Relaxed structures: AlCu

Biaxial strain was applied to AlCu in the (010) plane. Positive strain is tensile. The atoms and the rest of the lattice relaxed, so that the only stress is the imposed one.

AlCu (P21/m), -2% biaxial strain in the (010) plane, relaxed in PBEsol (VASP):
{"group": "P2_1/m", "cell": {"a": 6.076, "b": 2.745, "c": 6.626, "beta": 107.72}, "sites": [["Al", "2e", 0.2095, 0.25, 0.1206], ["Al", "2e", 0.3442, 0.25, 0.5603], ["Cu", "2e", 0.0062, 0.75, 0.3248], ["Cu", "2e", 0.3523, 0.75, 0.873]]}

AlCu (P21/m), -1% biaxial strain in the (010) plane, relaxed in PBEsol (VASP):
{"group": "P2_1/m", "cell": {"a": 6.138, "b": 2.723, "c": 6.694, "beta": 107.72}, "sites": [["Al", "2e", 0.21, 0.25, 0.1196], ["Al", "2e", 0.3424, 0.25, 0.5587], ["Cu", "2e", 0.0058, 0.75, 0.3236], ["Cu", "2e", 0.3532, 0.75, 0.8721]]}

AlCu (P21/m), +1% biaxial strain in the (010) plane, relaxed in PBEsol (VASP):
{"group": "P2_1/m", "cell": {"a": 6.261, "b": 2.681, "c": 6.829, "beta": 107.72}, "sites": [["Al", "2e", 0.2112, 0.25, 0.1185], ["Al", "2e", 0.34, 0.25, 0.5576], ["Cu", "2e", 0.0062, 0.75, 0.3226], ["Cu", "2e", 0.3532, 0.75, 0.8713]]}

AlCu (P21/m), +2% biaxial strain in the (010) plane, relaxed in PBEsol (VASP):
{"group": "P2_1/m", "cell": {"a": 6.323, "b": 2.657, "c": 6.897, "beta": 107.72}, "sites": [["Al", "2e", 0.211, 0.25, 0.1168], ["Al", "2e", 0.3382, 0.25, 0.5567], ["Cu", "2e", 0.0067, 0.75, 0.3219], ["Cu", "2e", 0.3535, 0.75, 0.8706]]}

AlCu (P21/m), +2% biaxial strain in the (010) plane, other dimensions held, relaxed in PBEsol (VASP):
{"group": "P2_1/m", "cell": {"a": 6.323, "b": 2.703, "c": 6.897, "beta": 107.72}, "sites": [["Al", "2e", 0.2108, 0.25, 0.1171], ["Al", "2e", 0.3385, 0.25, 0.557], ["Cu", "2e", 0.0064, 0.75, 0.3214], ["Cu", "2e", 0.3536, 0.75, 0.8711]]}
